Relaxed structures: Mg4La2RhAg

One point defect at a time was put into Mg4La2RhAg: Mg vacancy (next to 2 Ag, 5 La, 4 Mg and 1 Rh); La vacancy (17-fold site); Ag interstitial. The perfect cell has 32 atoms. Its lattice was held, and the atoms relaxed.

A neutral Mg vacancy (next to 2 Ag, 5 La, 4 Mg and 1 Rh) in Mg4La2RhAg (Amm2), 32-atom cell, relaxed in r2SCAN:
31
Lattice="0 9.057 0 8.2127 4.5285 0 0 0 -10.4452" pbc="T T T"
La 0.028 4.529 -10.304
La 8.138 4.529 -10.29
La 4.068 4.529 -9.147
La 4.082 9.057 -9.121
Mg 6.663 6.833 -8.172
Mg 6.663 11.281 -8.172
Mg 1.552 2.203 -8.137
Mg 1.552 6.854 -8.137
Rh 8.078 4.529 -7.76
Rh 0.047 4.529 -7.725
Ag 4.124 6.792 -6.942
Ag 4.124 11.322 -6.942
Mg 2.416 4.529 -6.197
Mg 5.779 4.529 -6.18
Mg 5.863 9.057 -6.185
La 0.043 2.211 -5.106
La 0.043 6.846 -5.106
La 4.103 6.802 -3.954
La 4.103 11.312 -3.954
Mg 1.546 4.529 -2.961
Mg 6.653 4.529 -2.953
Mg 6.692 9.057 -2.981
Mg 1.529 9.057 -2.812
Rh 0.014 2.25 -2.524
Rh 0.014 6.807 -2.524
Ag 4.11 4.529 -1.719
Ag 4.114 9.057 -1.725
Mg 2.417 2.262 -0.959
Mg 2.417 6.795 -0.959
Mg 5.794 6.821 -0.983
Mg 5.794 11.293 -0.983

A neutral Mg vacancy (next to 2 Ag, 5 La, 4 Mg and 1 Rh) in Mg4La2RhAg (Amm2), 32-atom cell, relaxed in PBEsol:
31
Lattice="0 8.8807 0 8.1738 4.4403 0 0 0 -10.3262" pbc="T T T"
La 0.027 4.44 -10.23
La 8.11 4.44 -10.217
La 4.053 4.44 -9.03
La 4.066 8.881 -9.011
Mg 1.551 2.153 -8.067
Mg 1.551 6.727 -8.067
Mg 6.623 6.698 -8.107
Mg 6.623 11.064 -8.107
Rh 0.047 4.44 -7.587
Rh 8.049 4.44 -7.625
Ag 4.093 6.675 -6.855
Ag 4.093 11.087 -6.855
Mg 2.411 4.44 -6.107
Mg 5.742 4.44 -6.091
Mg 5.824 8.881 -6.093
La 0.046 2.165 -5.093
La 0.046 6.715 -5.093
La 4.08 6.674 -3.897
La 4.08 11.087 -3.897
Mg 1.544 4.44 -2.954
Mg 6.658 8.881 -2.971
Mg 6.619 4.44 -2.948
Mg 1.529 8.881 -2.834
Rh 0.013 2.21 -2.443
Rh 0.013 6.67 -2.443
Ag 4.091 4.44 -1.697
Ag 4.096 8.881 -1.699
Mg 2.407 2.217 -0.928
Mg 2.407 6.664 -0.928
Mg 5.768 6.683 -0.949
Mg 5.768 11.079 -0.949

A neutral La vacancy (17-fold site) in Mg4La2RhAg (Amm2), 32-atom cell, relaxed in r2SCAN:
{"group": "Cmm2", "cell": {"a": 9.057, "b": 16.425, "c": 10.445}, "sites": [["Ag", "4c", 0.25, 0.25, 0.6666], ["Ag", "4e", 0, 0.2517, 0.1635], ["La", "2b", 0, 0.5, 0.9895], ["La", "4c", 0.25, 0.25, 0.3735], ["La", "4d", 0.2363, 0, 0.4927], ["La", "4e", 0, 0.2641, 0.8796], ["Mg", "4e", 0, 0.0915, 0.2725], ["Mg", "4e", 0, 0.1548, 0.5898], ["Mg", "4e", 0, 0.3574, 0.5956], ["Mg", "4e", 0, 0.4066, 0.287], ["Mg", "8f", 0.2312, 0.0915, 0.7876], ["Mg", "8f", 0.2407, 0.1399, 0.0908], ["Rh", "2a", 0, 0, 0.6794], ["Rh", "2b", 0, 0.5, 0.7488], ["Rh", "4d", 0.2463, 0.5, 0.2503]]}

A neutral La vacancy (17-fold site) in Mg4La2RhAg (Amm2), 32-atom cell, relaxed in PBEsol:
{"group": "Cmm2", "cell": {"a": 8.881, "b": 16.348, "c": 10.326}, "sites": [["Ag", "4c", 0.25, 0.25, 0.6665], ["Ag", "4e", 0, 0.252, 0.1628], ["La", "2b", 0, 0.5, 0.9936], ["La", "4c", 0.25, 0.25, 0.3723], ["La", "4d", 0.2395, 0, 0.4953], ["La", "4e", 0, 0.2654, 0.8778], ["Mg", "4e", 0, 0.0917, 0.277], ["Mg", "4e", 0, 0.155, 0.5864], ["Mg", "4e", 0, 0.3572, 0.5941], ["Mg", "4e", 0, 0.4055, 0.2892], ["Mg", "8f", 0.2291, 0.0915, 0.7905], ["Mg", "8f", 0.2382, 0.1399, 0.0888], ["Rh", "2a", 0, 0, 0.6765], ["Rh", "2b", 0, 0.5, 0.7475], ["Rh", "4d", 0.2445, 0.5, 0.2476]]}
